Relaxed structures: Co2GeSi

A uniaxial stress strained Co2GeSi along [100]. Positive strain is tensile. The atoms and the rest of the lattice relaxed, so that the only stress is the imposed one.

Co2GeSi (P21), +1.5% uniaxial strain along [100], relaxed in PBE (GPAW):
{"group": "P2_1", "cell": {"a": 4.53, "b": 4.517, "c": 4.604, "beta": 90.64}, "sites": [["Co", "2a", 0.1042, 0.139, 0.1448], ["Co", "2a", 0.3841, 0.3585, 0.6348], ["Ge", "2a", 0.4056, 0.8431, 0.8388], ["Si", "2a", 0.0883, 0.6595, 0.3426]]}

Co2GeSi (P21), +3% uniaxial strain along [100], relaxed in PBE (GPAW):
{"group": "P2_1", "cell": {"a": 4.511, "b": 4.497, "c": 4.672, "beta": 90.68}, "sites": [["Co", "2a", 0.1054, 0.1389, 0.144], ["Co", "2a", 0.3835, 0.3584, 0.6332], ["Ge", "2a", 0.4045, 0.843, 0.8373], ["Si", "2a", 0.0897, 0.6597, 0.3412]]}

Co2GeSi (P21), +4.5% uniaxial strain along [100], relaxed in PBE (GPAW):
{"group": "P2_1", "cell": {"a": 4.495, "b": 4.477, "c": 4.74, "beta": 90.72}, "sites": [["Co", "2a", 0.1069, 0.1385, 0.1427], ["Co", "2a", 0.3824, 0.3585, 0.6313], ["Ge", "2a", 0.4031, 0.843, 0.8355], ["Si", "2a", 0.0912, 0.66, 0.3395]]}

Co2GeSi (P21), +4.5% uniaxial strain along [100], other dimensions held, relaxed in PBE (GPAW):
{"group": "P2_1", "cell": {"a": 4.551, "b": 4.537, "c": 4.74, "beta": 90.63}, "sites": [["Co", "2a", 0.1085, 0.1362, 0.1405], ["Co", "2a", 0.3791, 0.3611, 0.6291], ["Ge", "2a", 0.4037, 0.8419, 0.8351], ["Si", "2a", 0.0898, 0.6608, 0.339]]}
